Relaxed structures: Si

Shear strain was applied to pure Si between [11-20] and [0001]. The strain is the decrease of the right angle between them, in hundredths of a radian. Only the atoms relaxed in the strained cells.

Si (P63/mmc), relaxed in vdW-DF3-opt1 (Quantum ESPRESSO):
{"group": "P6_3/mmc", "cell": {"a": 3.837, "c": 6.35}, "sites": [["Si", "4f", "1/3", "2/3", 0.0631]]}

Si (P63/mmc), +0.75% shear strain between [11-20] and [0001], relaxed in HSE06 (our DFT code):
{"group": "C2/c", "cell": {"a": 3.83, "b": 6.634, "c": 6.331, "beta": 90.43}, "sites": [["Si", "8f", 0.0005, 0.3333, 0.5629]]}

Si (P63/mmc), +0.75% shear strain between [11-20] and [0001], relaxed in PBEsol (Quantum ESPRESSO):
{"group": "C2/c", "cell": {"a": 3.823, "b": 6.622, "c": 6.321, "beta": 90.43}, "sites": [["Si", "8f", 0.0005, 0.3333, 0.563]]}

Si (P63/mmc), +0.75% shear strain between [11-20] and [0001], relaxed in r2SCAN (our DFT code):
{"group": "C2/c", "cell": {"a": 3.832, "b": 6.638, "c": 6.342, "beta": 90.43}, "sites": [["Si", "8f", 0.0005, 0.3333, 0.5631]]}

Si (P63/mmc), +0.75% shear strain between [11-20] and [0001], relaxed in vdW-DF3-opt1 (Quantum ESPRESSO):
{"group": "C2/c", "cell": {"a": 3.837, "b": 6.645, "c": 6.35, "beta": 90.43}, "sites": [["Si", "8f", 0.0005, 0.3333, 0.5631]]}

Si (P63/mmc), +1.5% shear strain between [11-20] and [0001], relaxed in HSE06 (our DFT code):
{"group": "C2/c", "cell": {"a": 3.83, "b": 6.634, "c": 6.331, "beta": 90.86}, "sites": [["Si", "8f", 0.0009, 0.3333, 0.5629]]}

Si (P63/mmc), +1.5% shear strain between [11-20] and [0001], relaxed in PBEsol (Quantum ESPRESSO):
{"group": "C2/c", "cell": {"a": 3.823, "b": 6.622, "c": 6.321, "beta": 90.86}, "sites": [["Si", "8f", 0.001, 0.3333, 0.563]]}

Si (P63/mmc), +1.5% shear strain between [11-20] and [0001], relaxed in r2SCAN (our DFT code):
{"group": "C2/c", "cell": {"a": 3.832, "b": 6.638, "c": 6.342, "beta": 90.86}, "sites": [["Si", "8f", 0.0009, 0.3333, 0.5631]]}

Si (P63/mmc), +1.5% shear strain between [11-20] and [0001], relaxed in LDA (ABINIT):
{"group": "C2/c", "cell": {"a": 3.797, "b": 6.576, "c": 6.281, "beta": 90.86}, "sites": [["Si", "8f", 0.001, 0.3333, 0.563]]}

Si (P63/mmc), +1.5% shear strain between [11-20] and [0001], relaxed in vdW-DF3-opt1 (Quantum ESPRESSO):
{"group": "C2/c", "cell": {"a": 3.837, "b": 6.645, "c": 6.35, "beta": 90.86}, "sites": [["Si", "8f", 0.001, 0.3333, 0.5631]]}

Si (P63/mmc), +2.25% shear strain between [11-20] and [0001], relaxed in HSE06 (our DFT code):
{"group": "C2/c", "cell": {"a": 3.831, "b": 6.634, "c": 6.331, "beta": 91.29}, "sites": [["Si", "8f", 0.0014, 0.3333, 0.563]]}

Si (P63/mmc), +2.25% shear strain between [11-20] and [0001], relaxed in PBEsol (Quantum ESPRESSO):
{"group": "C2/c", "cell": {"a": 3.824, "b": 6.622, "c": 6.322, "beta": 91.29}, "sites": [["Si", "8f", 0.0015, 0.3333, 0.563]]}

Si (P63/mmc), +2.25% shear strain between [11-20] and [0001], relaxed in r2SCAN (our DFT code):
{"group": "C2/c", "cell": {"a": 3.833, "b": 6.638, "c": 6.342, "beta": 91.29}, "sites": [["Si", "8f", 0.0014, 0.3333, 0.5631]]}

Si (P63/mmc), +2.25% shear strain between [11-20] and [0001], relaxed in LDA (ABINIT):
{"group": "C2/c", "cell": {"a": 3.797, "b": 6.576, "c": 6.281, "beta": 91.29}, "sites": [["Si", "8f", 0.0015, 0.3333, 0.5631]]}

Si (P63/mmc), +2.25% shear strain between [11-20] and [0001], relaxed in vdW-DF3-opt1 (Quantum ESPRESSO):
{"group": "C2/c", "cell": {"a": 3.837, "b": 6.645, "c": 6.35, "beta": 91.29}, "sites": [["Si", "8f", 0.0015, 0.3333, 0.5631]]}
